Relaxed structures: Ti4O5

In Ti4O5, one O atom in 20 (4-fold site) was replaced by H or Br. All runs used one cell of 36 atoms, in which the atoms and the lattice relaxed.

Ti4O5 (I4/m), relaxed in r2SCAN+D3(BJ):
{"group": "I4/m", "cell": {"a": 6.568, "c": 4.129}, "sites": [["O", "2a", 0, 0, 0], ["O", "8h", 0.0913, 0.6907, 0.5], ["Ti", "8h", 0.1083, 0.7162, 0]]}

Ti4O5 (I4/m), relaxed in HISS:
{"group": "I4/m", "cell": {"a": 6.576, "c": 4.109}, "sites": [["O", "2a", 0, 0, 0], ["O", "8h", 0.0855, 0.6851, 0.5], ["Ti", "8h", 0.1132, 0.7195, 0]]}

H substituting for O (4-fold site) in Ti4O5 (I4/m), 1 in 20, relaxed in r2SCAN:
{"group": "I4/m", "cell": {"a": 9.345, "c": 8.24}, "sites": [["H", "2a", 0, 0, 0], ["O", "2b", 0, 0, 0.5], ["O", "4d", 0, 0.5, 0.25], ["O", "8h", 0.107, 0.7004, 0.5], ["O", "8h", 0.1079, 0.6986, 0], ["O", "16i", 0.1113, 0.2035, 0.2504], ["Ti", "8h", 0.0891, 0.1917, 0], ["Ti", "8h", 0.0918, 0.1954, 0.5], ["Ti", "16i", 0.0859, 0.6974, 0.2494]]}

H substituting for O (4-fold site) in Ti4O5 (I4/m), 1 in 20, relaxed in PBEsol:
{"group": "I4/m", "cell": {"a": 9.263, "c": 8.217}, "sites": [["H", "2a", 0, 0, 0], ["O", "2b", 0, 0, 0.5], ["O", "4d", 0, 0.5, 0.25], ["O", "8h", 0.1043, 0.6987, 0.5], ["O", "8h", 0.1058, 0.6979, 0], ["O", "16i", 0.1101, 0.2018, 0.2505], ["Ti", "8h", 0.0918, 0.1961, 0], ["Ti", "8h", 0.0939, 0.1958, 0.5], ["Ti", "16i", 0.0868, 0.6971, 0.2492]]}

H substituting for O (4-fold site) in Ti4O5 (I4/m), 1 in 20, relaxed in r2SCAN+D3(BJ):
{"group": "I4/m", "cell": {"a": 9.302, "c": 8.215}, "sites": [["H", "2a", 0, 0, 0], ["O", "2b", 0, 0, 0.5], ["O", "4d", 0, 0.5, 0.25], ["O", "8h", 0.1069, 0.6997, 0.5], ["O", "8h", 0.1074, 0.698, 0], ["O", "16i", 0.111, 0.2029, 0.2504], ["Ti", "8h", 0.0892, 0.1914, 0], ["Ti", "8h", 0.0919, 0.1956, 0.5], ["Ti", "16i", 0.0861, 0.6975, 0.2494]]}

H substituting for O (4-fold site) in Ti4O5 (I4/m), 1 in 20, relaxed in HSE06:
{"group": "I4/m", "cell": {"a": 9.328, "c": 8.167}, "sites": [["H", "2a", 0, 0, 0], ["O", "2b", 0, 0, 0.5], ["O", "4d", 0, 0.5, 0.25], ["O", "8h", 0.1084, 0.7004, 0.5], ["O", "8h", 0.11, 0.6979, 0], ["O", "16i", 0.1134, 0.204, 0.2502], ["Ti", "8h", 0.0872, 0.1883, 0], ["Ti", "8h", 0.0901, 0.1952, 0.5], ["Ti", "16i", 0.0845, 0.6973, 0.2499]]}

H substituting for O (4-fold site) in Ti4O5 (I4/m), 1 in 20, relaxed in HISS:
{"group": "I4/m", "cell": {"a": 9.344, "c": 8.142}, "sites": [["H", "2a", 0, 0, 0], ["O", "2b", 0, 0, 0.5], ["O", "4d", 0, 0.5, 0.25], ["O", "8h", 0.1127, 0.7045, 0.5], ["O", "8h", 0.1137, 0.6969, 0], ["O", "16i", 0.1117, 0.1994, 0.2475], ["Ti", "8h", 0.0847, 0.1976, 0.5], ["Ti", "8h", 0.0861, 0.1912, 0], ["Ti", "16i", 0.0859, 0.6936, 0.2503]]}

Br substituting for O (4-fold site) in Ti4O5 (I4/m), 1 in 20, relaxed in r2SCAN:
{"group": "I4", "cell": {"a": 9.601, "c": 8.215}, "sites": [["Br", "2a", 0, 0, 0.9284], ["O", "2a", 0, 0, 0.5136], ["O", "4b", 0, 0.5, 0.2622], ["O", "8c", 0.0925, 0.7087, 0.501], ["O", "8c", 0.1107, 0.7067, 0.0004], ["O", "8c", 0.1118, 0.2278, 0.749], ["O", "8c", 0.1119, 0.1842, 0.2537], ["Ti", "8c", 0.0709, 0.6972, 0.2464], ["Ti", "8c", 0.0936, 0.1951, 0.4957], ["Ti", "8c", 0.1028, 0.2303, 0.0167], ["Ti", "8c", 0.1053, 0.6842, 0.7505]]}

Br substituting for O (4-fold site) in Ti4O5 (I4/m), 1 in 20, relaxed in PBEsol:
{"group": "I4", "cell": {"a": 9.482, "c": 8.204}, "sites": [["Br", "2a", 0, 0, 0.9245], ["O", "2a", 0, 0, 0.5142], ["O", "4b", 0, 0.5, 0.26], ["O", "8c", 0.0878, 0.7048, 0.5013], ["O", "8c", 0.107, 0.7032, 0.0014], ["O", "8c", 0.1103, 0.186, 0.2527], ["O", "8c", 0.112, 0.2249, 0.7504], ["Ti", "8c", 0.0739, 0.6973, 0.2481], ["Ti", "8c", 0.0985, 0.1953, 0.4952], ["Ti", "8c", 0.1038, 0.6872, 0.7508], ["Ti", "8c", 0.1066, 0.2276, 0.0154]]}

Br substituting for O (4-fold site) in Ti4O5 (I4/m), 1 in 20, relaxed in r2SCAN+D3(BJ):
{"group": "I4", "cell": {"a": 9.547, "c": 8.194}, "sites": [["Br", "2a", 0, 0, 0.927], ["O", "2a", 0, 0, 0.5145], ["O", "4b", 0, 0.5, 0.2624], ["O", "8c", 0.0916, 0.7076, 0.5008], ["O", "8c", 0.1105, 0.7057, 0.0005], ["O", "8c", 0.1115, 0.1835, 0.2537], ["O", "8c", 0.1119, 0.2268, 0.7492], ["Ti", "8c", 0.0711, 0.6973, 0.2466], ["Ti", "8c", 0.0943, 0.195, 0.4958], ["Ti", "8c", 0.1028, 0.2298, 0.0166], ["Ti", "8c", 0.1052, 0.6851, 0.7503]]}

Br substituting for O (4-fold site) in Ti4O5 (I4/m), 1 in 20, relaxed in HSE06:
{"group": "I4", "cell": {"a": 9.595, "c": 8.158}, "sites": [["Br", "2a", 0, 0, 0.9267], ["O", "2a", 0, 0, 0.5102], ["O", "4b", 0, 0.5, 0.2618], ["O", "8c", 0.096, 0.71, 0.5021], ["O", "8c", 0.1112, 0.7091, 0.0008], ["O", "8c", 0.1113, 0.1813, 0.2545], ["O", "8c", 0.1113, 0.2283, 0.747], ["Ti", "8c", 0.0699, 0.6975, 0.247], ["Ti", "8c", 0.09, 0.1952, 0.4942], ["Ti", "8c", 0.1007, 0.231, 0.0186], ["Ti", "8c", 0.1082, 0.6822, 0.7507]]}
